Relaxed structures: SrCa2Te3

In SrCa2Te3, a fraction x of the Te atoms was replaced by Se. Every composition used one cell of 12 atoms with 6 of these sites, and the atoms and the lattice relaxed.

SrCa2Te3 (Immm), relaxed in r2SCAN (our DFT code):
{"group": "Immm", "cell": {"a": 4.583, "b": 6.508, "c": 13.768}, "sites": [["Ca", "4i", 0, 0, 0.3341], ["Sr", "2a", 0, 0, 0], ["Te", "2d", 0, 0.5, 0], ["Te", "4j", 0, 0.5, 0.3263]]}

Sr2Ca4Te5Se (C2/m), relaxed in MS0 (VASP):
{"group": "C2/m", "cell": {"a": 7.908, "b": 13.685, "c": 7.901, "beta": 109.46}, "sites": [["Ca", "8j", 0.2412, 0.3397, 0.2451], ["Se", "2b", 0, 0.5, 0], ["Sr", "4i", 0.241, 0.5, 0.7559], ["Te", "2c", 0, 0, 0.5], ["Te", "4g", 0, 0.1735, 0], ["Te", "4h", 0, 0.3243, 0.5]]}

Sr2Ca4Te3Se3 (C2/m), relaxed in PBEsol (our DFT code):
{"group": "C2/m", "cell": {"a": 7.605, "b": 13.143, "c": 7.582, "beta": 109.43}, "sites": [["Ca", "8j", 0.2425, 0.3334, 0.2569], ["Se", "2b", 0, 0.5, 0], ["Se", "4h", 0, 0.3248, 0.5], ["Sr", "4i", 0.2273, 0.5, 0.7457], ["Te", "2c", 0, 0, 0.5], ["Te", "4g", 0, 0.1708, 0]]}

Sr2Ca4Te3Se3 (C2/m), relaxed in MS0 (VASP):
{"group": "C2/m", "cell": {"a": 7.743, "b": 13.392, "c": 7.723, "beta": 109.4}, "sites": [["Ca", "8j", 0.2433, 0.3331, 0.2571], ["Se", "2b", 0, 0.5, 0], ["Se", "4h", 0, 0.3257, 0.5], ["Sr", "4i", 0.2274, 0.5, 0.7467], ["Te", "2c", 0, 0, 0.5], ["Te", "4g", 0, 0.171, 0]]}

Sr2Ca4TeSe5 (C2), relaxed in PBEsol (our DFT code):
{"group": "C2", "cell": {"a": 7.421, "b": 12.839, "c": 7.416, "beta": 109.58}, "sites": [["Ca", "4c", 0.241, 0.0839, 0.7553], ["Ca", "4c", 0.2413, 0.9107, 0.244], ["Se", "2a", 0, 0.0763, 0], ["Se", "2a", 0, 0.4262, 0], ["Se", "2a", 0, 0.7482, 0], ["Se", "2b", 0, 0.2496, 0.5], ["Se", "2b", 0, 0.9236, 0.5], ["Sr", "4c", 0.2435, 0.2557, 0.2457], ["Te", "2b", 0, 0.5756, 0.5]]}

Sr2Ca4TeSe5 (C2), relaxed in MS0 (VASP):
{"group": "C2", "cell": {"a": 7.548, "b": 13.071, "c": 7.551, "beta": 109.57}, "sites": [["Ca", "4c", 0.2408, 0.0837, 0.7554], ["Ca", "4c", 0.2417, 0.9109, 0.2441], ["Se", "2a", 0, 0.0764, 0], ["Se", "2a", 0, 0.4254, 0], ["Se", "2a", 0, 0.7487, 0], ["Se", "2b", 0, 0.2496, 0.5], ["Se", "2b", 0, 0.9234, 0.5], ["Sr", "4c", 0.2437, 0.2557, 0.2461], ["Te", "2b", 0, 0.576, 0.5]]}

SrCa2Se3 (Immm), relaxed in r2SCAN (our DFT code):
{"group": "Immm", "cell": {"a": 4.272, "b": 6.07, "c": 12.834}, "sites": [["Ca", "4i", 0, 0, 0.3336], ["Se", "2d", 0, 0.5, 0], ["Se", "4j", 0, 0.5, 0.326], ["Sr", "2a", 0, 0, 0]]}

SrCa2Se3 (Immm), relaxed in PBEsol (our DFT code):
{"group": "Immm", "cell": {"a": 4.223, "b": 6.0, "c": 12.685}, "sites": [["Ca", "4i", 0, 0, 0.3338], ["Se", "2d", 0, 0.5, 0], ["Se", "4j", 0, 0.5, 0.326], ["Sr", "2a", 0, 0, 0]]}

SrCa2Se3 (started in Immm), relaxed in MS0 (VASP):
{"group": "C2/m", "cell": {"a": 7.459, "b": 12.904, "c": 4.295, "beta": 125.14}, "sites": [["Ca", "4g", 0, 0.3335, 0], ["Se", "2d", 0, 0.5, 0.5], ["Se", "4h", 0, 0.1737, 0.5], ["Sr", "2a", 0, 0, 0]]}
